Relaxed structures: Ta4W5

In Ta4W5, one W atom in 15 (next to 8 W) was replaced by V or Nb. All runs used one cell of 27 atoms, in which the atoms and the lattice relaxed.

Ta4W5 (I4/mmm), relaxed in HSE12s:
{"group": "I4/mmm", "cell": {"a": 9.658, "c": 3.206}, "sites": [["Ta", "8i", 0, 0.3263, 0], ["W", "2a", 0, 0, 0], ["W", "8h", 0.1664, 0.1664, 0.5]]}

V substituting for W (next to 8 W) in Ta4W5 (I4/mmm), 1 in 15, relaxed in r2SCAN:
{"group": "I4/mmm", "cell": {"a": 9.657, "c": 9.628}, "sites": [["Ta", "8i", 0, 0.3255, 0], ["Ta", "16n", 0, 0.3272, 0.3333], ["V", "2a", 0, 0, 0], ["W", "4e", 0, 0, 0.3323], ["W", "8h", 0.1666, 0.1666, 0.5], ["W", "16m", 0.1659, 0.1659, 0.1663]]}

V substituting for W (next to 8 W) in Ta4W5 (I4/mmm), 1 in 15, relaxed in PBEsol:
{"group": "I4/mmm", "cell": {"a": 9.61, "c": 9.555}, "sites": [["Ta", "8i", 0, 0.3262, 0], ["Ta", "16n", 0, 0.3276, 0.3333], ["V", "2a", 0, 0, 0], ["W", "4e", 0, 0, 0.3323], ["W", "8h", 0.1665, 0.1665, 0.5], ["W", "16m", 0.1657, 0.1657, 0.1661]]}

V substituting for W (next to 8 W) in Ta4W5 (I4/mmm), 1 in 15, relaxed in r2SCAN+SOC:
{"group": "I4/mmm", "cell": {"a": 9.656, "c": 9.633}, "sites": [["Ta", "8i", 0, 0.3256, 0], ["Ta", "16n", 0, 0.3272, 0.3333], ["V", "2a", 0, 0, 0], ["W", "4e", 0, 0, 0.3325], ["W", "8h", 0.1667, 0.1667, 0.5], ["W", "16m", 0.1659, 0.1659, 0.1663]]}

V substituting for W (next to 8 W) in Ta4W5 (I4/mmm), 1 in 15, relaxed in HSE06:
{"group": "I4/mmm", "cell": {"a": 9.646, "c": 9.623}, "sites": [["Ta", "8i", 0, 0.3248, 0], ["Ta", "16n", 0, 0.3265, 0.3332], ["V", "2a", 0, 0, 0], ["W", "4e", 0, 0, 0.3324], ["W", "8h", 0.1668, 0.1668, 0.5], ["W", "16m", 0.1657, 0.1657, 0.1661]]}

V substituting for W (next to 8 W) in Ta4W5 (I4/mmm), 1 in 15, relaxed in HSE12s:
{"group": "I4/mmm", "cell": {"a": 9.636, "c": 9.623}, "sites": [["Ta", "8i", 0, 0.3246, 0], ["Ta", "16n", 0, 0.3262, 0.3332], ["V", "2a", 0, 0, 0], ["W", "4e", 0, 0, 0.3324], ["W", "8h", 0.1668, 0.1668, 0.5], ["W", "16m", 0.1656, 0.1656, 0.166]]}

Nb substituting for W (next to 8 W) in Ta4W5 (I4/mmm), 1 in 15, relaxed in r2SCAN:
{"group": "I4/mmm", "cell": {"a": 9.692, "c": 9.652}, "sites": [["Nb", "2a", 0, 0, 0], ["Ta", "8i", 0, 0.3274, 0], ["Ta", "16n", 0, 0.3271, 0.3333], ["W", "4e", 0, 0, 0.3341], ["W", "8h", 0.1662, 0.1662, 0.5], ["W", "16m", 0.1677, 0.1677, 0.1678]]}

Nb substituting for W (next to 8 W) in Ta4W5 (I4/mmm), 1 in 15, relaxed in PBEsol:
{"group": "I4/mmm", "cell": {"a": 9.641, "c": 9.584}, "sites": [["Nb", "2a", 0, 0, 0], ["Ta", "8i", 0, 0.3281, 0], ["Ta", "16n", 0, 0.3275, 0.3333], ["W", "4e", 0, 0, 0.334], ["W", "8h", 0.1662, 0.1662, 0.5], ["W", "16m", 0.1674, 0.1674, 0.1676]]}

Nb substituting for W (next to 8 W) in Ta4W5 (I4/mmm), 1 in 15, relaxed in r2SCAN+SOC:
{"group": "I4/mmm", "cell": {"a": 9.691, "c": 9.657}, "sites": [["Nb", "2a", 0, 0, 0], ["Ta", "8i", 0, 0.3275, 0], ["Ta", "16n", 0, 0.3271, 0.3333], ["W", "4e", 0, 0, 0.3342], ["W", "8h", 0.1663, 0.1663, 0.5], ["W", "16m", 0.1677, 0.1677, 0.1679]]}

Nb substituting for W (next to 8 W) in Ta4W5 (I4/mmm), 1 in 15, relaxed in HSE06:
{"group": "I4/mmm", "cell": {"a": 9.681, "c": 9.646}, "sites": [["Nb", "2a", 0, 0, 0], ["Ta", "8i", 0, 0.3263, 0], ["Ta", "16n", 0, 0.3265, 0.3334], ["W", "4e", 0, 0, 0.3341], ["W", "8h", 0.1663, 0.1663, 0.5], ["W", "16m", 0.1679, 0.1679, 0.1679]]}

Nb substituting for W (next to 8 W) in Ta4W5 (I4/mmm), 1 in 15, relaxed in HSE12s:
{"group": "I4/mmm", "cell": {"a": 9.672, "c": 9.647}, "sites": [["Nb", "2a", 0, 0, 0], ["Ta", "8i", 0, 0.326, 0], ["Ta", "16n", 0, 0.3262, 0.3334], ["W", "4e", 0, 0, 0.3341], ["W", "8h", 0.1663, 0.1663, 0.5], ["W", "16m", 0.1679, 0.1679, 0.168]]}
